Magnetic moments of CaNi3Mn4O12 (Im-3)

The starting structure is that of CaCu3Mn4O12 (Im-3), with Cu replaced by Ni.

Method
VASP relaxed the atoms and the lattice in PBE+U, with PBE PAW potentials (O, Ca_pv, Mn_pv, Ni_pv), a 520 eV cutoff, Gaussian smearing of 0.05 eV, U = 3.9 eV on Mn d, U = 6.2 eV on Ni d and 5×5×5 k-points along the computed cell's own vectors. r2SCAN was run once at that geometry, with no U, from the same starting spins. The spins are collinear and spin–orbit coupling is left out, so no moment has an orbital part. An atom's moment is the part within a sphere round it, so the atoms' moments needn't add up to the cell's. In a test, such moments on V to Ni lay typically 0.2 to 0.4 μB from measured ordered moments. In a test, a search of spin orders like the one below ended with antiparallel spins for three in four known antiferromagnets, and with parallel ones for seven in eight ferromagnets.

Computing times, on virtual CPUs of a shared server
Method | k-points | Work | Runs | Total CPU time
PBE+U (VASP) | 5×5×5 | 1 cell of 20 atoms, relaxed | 21 | 20 h
r2SCAN (VASP) | 5×5×5 | 1 cell of 20 atoms, fixed geometry | 1 | 30 min
A total includes any relaxation, mostly from another method's geometry, and further runs for band edges, spin states, other properties or references, whose cells and meshes can differ.

The PBE+U formation energy is against the pure elements, each relaxed by the same method but with no U on Mn or Ni. It includes the fitted corrections of Wang et al. (2021) that the Materials Project uses: −0.687 eV for each O, −1.668 eV for each Mn and −2.541 eV for each Ni. In a test on known compounds, such values lay typically 0.05 eV per atom from measured enthalpies, and over 0.18 in one case of ten. It doesn't show whether the crystal is stable against other compounds.

Structure
The crystal is cubic (Im-3). Its 20-atom cell in fractional coordinates:
a, b, c = 6.342, 6.342, 6.342 Å; α, β, γ = 109.47°, 109.47°, 109.47°
O 0.1867 0.8857 0.699
O 0.1867 0.4876 0.301
O 0.8133 0.5124 0.699
O 0.301 0.1867 0.4876
O 0.8857 0.699 0.1867
O 0.1143 0.301 0.8133
O 0.301 0.8133 0.1143
O 0.4876 0.301 0.1867
O 0.8133 0.1143 0.301
O 0.699 0.1867 0.8857
O 0.699 0.8133 0.5124
O 0.5124 0.699 0.8133
Ca 0 0 0
Mn 0.5 0.5 0.5
Mn 0 0.5 0
Mn 0 0 0.5
Mn 0.5 0 0
Ni 0.5 0.5 0
Ni 0.5 0 0.5
Ni 0 0.5 0.5

Spin moments in μB, in the same order of atoms:
PBE+U: −0.08 −0.08 −0.08 −0.08 −0.08 −0.08 −0.08 −0.08 −0.08 −0.08 −0.08 −0.08 0.00 3.05 3.05 3.05 3.05 −1.76 −1.76 −1.76
r2SCAN: −0.03 −0.03 −0.03 −0.03 −0.03 −0.03 −0.03 −0.03 −0.03 −0.03 −0.03 −0.03 0.00 2.78 2.78 2.78 2.78 −1.62 −1.62 −1.62

Results
Property | Method and value
Net spin moment of the 20-atom cell | PBE+U gives 6.00 μB, r2SCAN gives 6.01 μB
Formation energy | PBE+U gives −1.769 eV/atom
Volume | PBE+U gives 9.82 Å³ per atom

In PBE+U the state given has antiparallel spins that don't cancel, and a gap at the computed k-points. Its spins started with sizes of 5 μB on Mn and 3 μB on Ni. The crystal was first relaxed from a start with parallel spins, and two other patterns of signs were then tried at that geometry. The lower lay 8 meV per atom of Mn or Ni below the first state, so it was relaxed in its turn and is the one given. The first had parallel spins, with a net moment of 18.00 μB for this cell. So small a difference leaves the true order open. The relaxation kept the symmetry of the atoms and their starting spins. Any distortions of under 0.02 Å were then averaged out.